Relaxed structures: AlB2N3

Films of AlB2N3 with (010) faces were cut to different thicknesses. Each has the bulk's composition, and bare surfaces. Indices refer to the conventional cell of the ordered crystal (Cm). The in-plane lattice was held at the bulk's, and all atoms relaxed.

The (010) surface of AlB2N3 (Cm), 4.0 Å film, relaxed in PBE (GPAW):
18
Lattice="7.0601 0 0 -1.2924 5.6865 0 0 0 15.6398" pbc="T T F"
N 0.804 2.529 6.418
Al 2.039 1.179 6.469
N 3.864 1.351 6.513
N 6.224 0.42 6.577
B 6.581 1.949 6.726
B 4.768 0.166 6.786
B 6.974 0.006 7.82
B 4.362 1.995 7.82
N 5.71 2.563 7.82
Al 1.213 3.914 7.82
N 3 4.82 7.82
N 0.119 5.571 7.82
B 4.768 0.166 8.854
B 6.581 1.949 8.914
N 6.224 0.42 9.063
N 3.864 1.351 9.127
Al 2.039 1.179 9.171
N 0.804 2.529 9.221

The (010) surface of AlB2N3 (Cm), 5.3 Å film, relaxed in PBE (GPAW):
24
Lattice="7.0601 0 0 -1.2924 5.6865 0 0 0 16.9597" pbc="T T F"
Al 2.075 1.265 6.533
N 0.774 2.534 6.459
N 6.197 0.44 6.692
N 3.87 1.371 6.677
B 4.758 0.212 6.91
B 6.594 1.902 6.864
Al 1.227 3.972 7.623
N 2.971 4.766 7.744
N 0.175 5.614 7.671
B 5.745 5.587 7.771
N 5.742 2.511 7.917
B 4.344 2.009 7.957
B 3.698 4.852 9.003
N 5.095 5.354 9.042
N 3.617 1.923 9.216
B 6.391 2.744 9.189
Al 1.873 1.128 9.337
N 0.821 2.771 9.289
B 4.112 3.055 10.05
B 5.948 4.746 10.096
N 5.551 3.283 10.267
N 3.224 4.214 10.283
Al 1.429 4.108 10.426
N 0.128 5.378 10.501

The (010) surface of AlB2N3 (Cm), 6.6 Å film, relaxed in PBE (GPAW):
30
Lattice="7.0601 0 0 -1.2924 5.6865 0 0 0 18.2796" pbc="T T F"
Al 2.059 1.238 6.443
N 0.776 2.527 6.405
N 3.855 1.345 6.671
N 6.194 0.441 6.814
B 6.601 1.921 6.862
B 4.755 0.19 7.004
Al 1.255 3.977 7.624
N 0.172 5.616 7.673
N 2.988 4.736 7.817
B 5.746 5.516 7.84
B 4.336 2.119 7.879
N 5.723 2.605 7.864
Al 1.935 1.169 9.14
N 3.624 1.988 9.14
B 6.422 2.745 9.14
N 0.851 2.889 9.14
B 3.664 4.826 9.14
N 5.118 5.22 9.14
B 4.336 2.119 10.4
N 5.723 2.605 10.416
B 5.746 5.516 10.439
N 2.988 4.736 10.462
N 0.172 5.616 10.607
Al 1.255 3.977 10.656
B 4.755 0.19 11.276
B 6.601 1.921 11.417
N 6.194 0.441 11.466
N 3.855 1.345 11.608
Al 2.059 1.238 11.837
N 0.776 2.527 11.874

The (010) surface of AlB2N3 (Cm), 7.9 Å film, relaxed in PBE (GPAW):
36
Lattice="7.0601 0 0 -1.2924 5.6865 0 0 0 19.5995" pbc="T T F"
Al 2.049 1.273 6.408
N 0.747 2.549 6.392
N 3.837 1.392 6.699
N 6.17 0.456 6.755
B 6.582 1.931 6.864
B 4.732 0.216 6.968
Al 1.225 3.995 7.588
N 0.157 5.63 7.597
N 2.972 4.758 7.782
B 5.74 5.556 7.786
N 5.74 2.549 7.941
B 4.358 2.06 7.966
Al 1.958 1.206 9.103
N 0.864 2.872 9.137
B 3.677 4.898 9.08
N 5.121 5.292 9.1
N 3.683 1.861 9.221
B 6.449 2.622 9.209
N 3.036 4.704 10.379
B 5.803 5.465 10.391
N 1.511 0.028 10.462
B 4.323 2.055 10.52
N 5.767 2.449 10.499
Al 1.312 4.049 10.497
B 3.712 4.903 11.633
N 5.094 5.392 11.658
N 3.618 1.915 11.818
B 6.386 2.713 11.813
Al 1.872 1.152 12.012
N 0.804 2.787 12.002
B 4.085 3.059 12.632
B 5.936 4.775 12.735
N 5.524 3.299 12.844
N 3.191 4.235 12.9
Al 1.403 4.117 13.191
N 0.101 5.393 13.207
